Relaxed structures: Nb2CN

A uniaxial stress strained Nb2CN along [001]. Positive strain is tensile. The atoms and the rest of the lattice relaxed, so that the only stress is the imposed one.

Nb2CN (P4/nmm), unstable to distortion according to a learned potential, relaxed in r2SCAN (VASP):
{"group": "P4/nmm", "origin": 2, "cell": {"a": 3.138, "c": 8.936}, "sites": [["C", "2c", 0.25, 0.25, 0.8745], ["N", "2c", 0.25, 0.25, 0.375], ["Nb", "2c", 0.25, 0.25, 0.122], ["Nb", "2c", 0.25, 0.25, 0.6288]]}

Nb2CN (P4/nmm), -0.8% uniaxial strain along [001], relaxed in r2SCAN (VASP):
{"group": "P4/nmm", "origin": 2, "cell": {"a": 3.142, "c": 8.863}, "sites": [["C", "2c", 0.25, 0.25, 0.8745], ["N", "2c", 0.25, 0.25, 0.3749], ["Nb", "2c", 0.25, 0.25, 0.1224], ["Nb", "2c", 0.25, 0.25, 0.6281]]}

Nb2CN (P4/nmm), -0.8% uniaxial strain along [001], relaxed in PBE (VASP):
{"group": "P4/nmm", "origin": 2, "cell": {"a": 3.145, "c": 8.875}, "sites": [["C", "2c", 0.25, 0.25, 0.8746], ["N", "2c", 0.25, 0.25, 0.3744], ["Nb", "2c", 0.25, 0.25, 0.1225], ["Nb", "2c", 0.25, 0.25, 0.6276]]}

Nb2CN (P4/nmm), -1.6% uniaxial strain along [001], relaxed in r2SCAN (VASP):
{"group": "P4/nmm", "origin": 2, "cell": {"a": 3.147, "c": 8.792}, "sites": [["C", "2c", 0.25, 0.25, 0.8744], ["N", "2c", 0.25, 0.25, 0.3748], ["Nb", "2c", 0.25, 0.25, 0.1227], ["Nb", "2c", 0.25, 0.25, 0.6278]]}

Nb2CN (P4/nmm), -1.6% uniaxial strain along [001], relaxed in PBE (VASP):
{"group": "P4/nmm", "origin": 2, "cell": {"a": 3.149, "c": 8.804}, "sites": [["C", "2c", 0.25, 0.25, 0.8745], ["N", "2c", 0.25, 0.25, 0.3744], ["Nb", "2c", 0.25, 0.25, 0.1228], ["Nb", "2c", 0.25, 0.25, 0.6273]]}

Nb2CN (P4/nmm), -2.4% uniaxial strain along [001], relaxed in r2SCAN (VASP):
{"group": "P4/nmm", "origin": 2, "cell": {"a": 3.152, "c": 8.72}, "sites": [["C", "2c", 0.25, 0.25, 0.8745], ["N", "2c", 0.25, 0.25, 0.3749], ["Nb", "2c", 0.25, 0.25, 0.1229], ["Nb", "2c", 0.25, 0.25, 0.6277]]}

Nb2CN (P4/nmm), -2.4% uniaxial strain along [001], relaxed in PBE (VASP):
{"group": "P4/nmm", "origin": 2, "cell": {"a": 3.154, "c": 8.732}, "sites": [["C", "2c", 0.25, 0.25, 0.8746], ["N", "2c", 0.25, 0.25, 0.3746], ["Nb", "2c", 0.25, 0.25, 0.1231], ["Nb", "2c", 0.25, 0.25, 0.6272]]}

Nb2CN (P4/nmm), -2.4% uniaxial strain along [001], other dimensions held, relaxed in r2SCAN (VASP):
{"group": "P4/nmm", "origin": 2, "cell": {"a": 3.138, "c": 8.72}, "sites": [["C", "2c", 0.25, 0.25, 0.8744], ["N", "2c", 0.25, 0.25, 0.3748], ["Nb", "2c", 0.25, 0.25, 0.1229], ["Nb", "2c", 0.25, 0.25, 0.6275]]}

Nb2CN (P4/nmm), -2.4% uniaxial strain along [001], other dimensions held, relaxed in PBE (VASP):
{"group": "P4/nmm", "origin": 2, "cell": {"a": 3.141, "c": 8.732}, "sites": [["C", "2c", 0.25, 0.25, 0.8746], ["N", "2c", 0.25, 0.25, 0.3744], ["Nb", "2c", 0.25, 0.25, 0.1231], ["Nb", "2c", 0.25, 0.25, 0.627]]}
